Relaxed structures: Sn3Ge4C

Biaxial strain was applied to Sn3Ge4C in the (10-10) plane. Positive strain is tensile. Indices refer to the conventional cell of the ordered crystal (P3m1). The atoms and the rest of the lattice relaxed, so that the only stress is the imposed one.

Sn3Ge4C (P3m1), relaxed in PBE (GPAW):
{"group": "P3m1", "cell": {"a": 4.097, "c": 13.674}, "sites": [["C", "1a", 0, 0, 0.8397], ["Ge", "1a", 0, 0, 0.6907], ["Ge", "1b", "1/3", "2/3", 0.0812], ["Ge", "1b", "1/3", "2/3", 0.4157], ["Ge", "1c", "2/3", "1/3", 0.1415], ["Sn", "1b", "1/3", "2/3", 0.6086], ["Sn", "1b", "1/3", "2/3", 0.884], ["Sn", "1c", "2/3", "1/3", 0.3386]]}

Sn3Ge4C (P3m1), -0.75% biaxial strain in the (10-10) plane, relaxed in PBE (GPAW):
{"group": "Cm", "cell": {"a": 7.127, "b": 4.066, "c": 13.572, "beta": 90.03}, "sites": [["C", "2a", 0.0011, 0, 0.1597], ["Ge", "2a", 0.001, 0, 0.3094], ["Ge", "2a", 0.1651, 0.5, 0.8588], ["Ge", "2a", 0.333, 0, 0.9186], ["Ge", "2a", 0.3337, 0, 0.5847], ["Sn", "2a", 0.1655, 0.5, 0.6615], ["Sn", "2a", 0.3326, 0, 0.3914], ["Sn", "2a", 0.3346, 0, 0.1159]]}

Sn3Ge4C (P3m1), -1.5% biaxial strain in the (10-10) plane, relaxed in PBE (GPAW):
{"group": "Cm", "cell": {"a": 7.163, "b": 4.035, "c": 13.469, "beta": 90.06}, "sites": [["C", "2a", 0.0026, 0, 0.1591], ["Ge", "2a", 0.0017, 0, 0.3095], ["Ge", "2a", 0.1635, 0.5, 0.8591], ["Ge", "2a", 0.3326, 0, 0.9184], ["Ge", "2a", 0.3342, 0, 0.585], ["Sn", "2a", 0.1643, 0.5, 0.6616], ["Sn", "2a", 0.3314, 0, 0.3914], ["Sn", "2a", 0.3363, 0, 0.1159]]}

Sn3Ge4C (P3m1), -2.25% biaxial strain in the (10-10) plane, relaxed in PBE (GPAW):
{"group": "Cm", "cell": {"a": 7.204, "b": 4.005, "c": 13.367, "beta": 90.08}, "sites": [["C", "2a", 0.0042, 0, 0.1584], ["Ge", "2a", 0.0026, 0, 0.3094], ["Ge", "2a", 0.1616, 0.5, 0.8596], ["Ge", "2a", 0.332, 0, 0.9181], ["Ge", "2a", 0.3349, 0, 0.5854], ["Sn", "2a", 0.1632, 0.5, 0.6617], ["Sn", "2a", 0.3301, 0, 0.3914], ["Sn", "2a", 0.3381, 0, 0.116]]}

Sn3Ge4C (P3m1), -2.25% biaxial strain in the (10-10) plane, other dimensions held, relaxed in PBE (GPAW):
{"group": "Cm", "cell": {"a": 7.096, "b": 4.005, "c": 13.367, "beta": 90.0}, "sites": [["C", "2a", 0.0025, 0, 0.1583], ["Ge", "2a", 0.0018, 0, 0.3092], ["Ge", "2a", 0.1635, 0.5, 0.8593], ["Ge", "2a", 0.3324, 0, 0.9186], ["Ge", "2a", 0.3344, 0, 0.585], ["Sn", "2a", 0.1646, 0.5, 0.6621], ["Sn", "2a", 0.3317, 0, 0.3916], ["Sn", "2a", 0.3358, 0, 0.1159]]}
